Hg3Bi2 (Pn-3m)

This crystal was derived from Hg3As2 (Pn-3m; itself made from Cd3As2 by substitution) by replacing As by Bi.

VASP relaxed the cell in PBE, with PBE PAW potentials (Hg, Bi_d), a 450 eV cutoff, Gaussian smearing of 0.1 eV. A copy was also relaxed with the machine-learned potential PET-MAD-S 1.6.

Computing times, on virtual CPUs of a shared server
Method | k-points | One run
PBE (VASP) | 5×5×5 | 2.7 min on 2 CPUs
r2SCAN (VASP) | 5×5×5 | 5.1 min on 4 CPUs
PET-MAD-S 1.6 | n/a | under 1 s on 1 CPU
One run is the wall time to compute the 10-atom cell from scratch, at fixed geometry with those k-points, plus any analysis of its bands, orbitals and charges, which differs between methods.

A machine-learned potential finds that this structure, once disturbed, distorts and gains at least 119 meV per atom. The density of states is a broadened average over interpolated bands, and can be 20% or more from the value at the Fermi level itself.

The crystal is cubic, Pn-3m (No. 224, origin choice 1), with a = 7.116 Å. Its sites are Bi 4b (1/4, 1/4, 1/4); Hg 6d (0, 0, 1/2).

Formation energy (eV/atom): PBE gives 0.222, PET-MAD-S 1.6 gives 0.270
Volume per atom (Å³): PBE gives 36.03, PET-MAD-S 1.6 gives 34.36
Bulk modulus (GPa): PET-MAD-S 1.6 gives 37
Density of states at E_F (states/eV per atom): PBE gives 0.62

It has no band gap in PBE, and the states at the Fermi level are mainly Bi p.

At 0 K, PET-MAD-S 1.6 finds it unstable, with imaginary vibration at the zone centre (down to 25i cm⁻¹). In PBE it is unstable against its elements.